Relaxed structures: Zr2N2BrI

In Zr2N2BrI, a fraction x of the Br atoms was replaced by Cl. Every composition used one cell of 12 atoms with 2 of these sites, and the atoms and the lattice relaxed.

Zr2N2BrI (Pmm2), relaxed in HSE06+D3 (VASP):
{"group": "Pmm2", "cell": {"a": 3.66, "b": 4.091, "c": 9.339}, "sites": [["Br", "1c", 0.5, 0, 0.7792], ["I", "1b", 0, 0.5, 0.4344], ["N", "1b", 0, 0.5, 0.0676], ["N", "1c", 0.5, 0, 0.1217], ["Zr", "1a", 0, 0, 0.0018], ["Zr", "1d", 0.5, 0.5, 0.1876]]}

Zr4N4BrClI2 (Fmm2), relaxed in rev-vdW-DF2 (VASP):
{"group": "Fmm2", "cell": {"a": 7.32, "b": 8.239, "c": 17.973}, "sites": [["Br", "4a", 0, 0, 0.3681], ["Cl", "4a", 0, 0, 0.8588], ["I", "8b", 0.25, 0.25, 0.0264], ["N", "4a", 0, 0, 0.189], ["N", "4a", 0, 0, 0.6875], ["N", "8b", 0.25, 0.25, 0.2188], ["Zr", "8c", 0, 0.2493, 0.1549], ["Zr", "8d", 0.2484, 0, 0.752]]}

Zr4N4BrClI2 (Fmm2), relaxed in r2SCAN+D3(BJ) (VASP):
{"group": "Fmm2", "cell": {"a": 7.318, "b": 8.211, "c": 17.983}, "sites": [["Br", "4a", 0, 0, 0.3678], ["Cl", "4a", 0, 0, 0.8587], ["I", "8b", 0.25, 0.25, 0.0265], ["N", "4a", 0, 0, 0.1895], ["N", "4a", 0, 0, 0.6881], ["N", "8b", 0.25, 0.25, 0.2183], ["Zr", "8c", 0, 0.2493, 0.1548], ["Zr", "8d", 0.2484, 0, 0.7522]]}

Zr2N2ClI (Pmm2), relaxed in HSE06+D3 (VASP):
{"group": "Pmm2", "cell": {"a": 3.623, "b": 4.097, "c": 9.06}, "sites": [["Cl", "1a", 0, 0, 0.7837], ["I", "1d", 0.5, 0.5, 0.4427], ["N", "1a", 0, 0, 0.1215], ["N", "1d", 0.5, 0.5, 0.0615], ["Zr", "1b", 0, 0.5, 0.188], ["Zr", "1c", 0.5, 0, 0.9949]]}

Zr2N2ClI (Pmm2), relaxed in rev-vdW-DF2 (VASP):
{"group": "Pmm2", "cell": {"a": 3.641, "b": 4.123, "c": 8.809}, "sites": [["Cl", "1c", 0.5, 0, 0.7741], ["I", "1b", 0, 0.5, 0.453], ["N", "1b", 0, 0.5, 0.0589], ["N", "1c", 0.5, 0, 0.1236], ["Zr", "1a", 0, 0, 0.9919], ["Zr", "1d", 0.5, 0.5, 0.1907]]}

Zr2N2ClI (Pmm2), relaxed in r2SCAN+D3(BJ) (VASP):
{"group": "Pmm2", "cell": {"a": 3.641, "b": 4.109, "c": 8.808}, "sites": [["Cl", "1c", 0.5, 0, 0.7742], ["I", "1b", 0, 0.5, 0.4531], ["N", "1b", 0, 0.5, 0.06], ["N", "1c", 0.5, 0, 0.1225], ["Zr", "1a", 0, 0, 0.9915], ["Zr", "1d", 0.5, 0.5, 0.191]]}
